Relaxed structures: PtAuHg2Ge2

In PtAuHg2Ge2, every Hg atom was replaced by Zn, Cd or In. Each began in the structure of PtAuHg2Ge2, and the atoms and the lattice relaxed within its symmetry.

PtAuIn2Ge2 (R-3m), held on the lattice of PtAuHg2Ge2, relaxed in PBE (VASP):
{"group": "R-3m", "cell": {"a": 4.346, "c": 24.487}, "sites": [["Au", "3b", 0, 0, 0.5], ["Ge", "6c", 0, 0, 0.3694], ["In", "6c", 0, 0, 0.1141], ["Pt", "3a", 0, 0, 0]]}
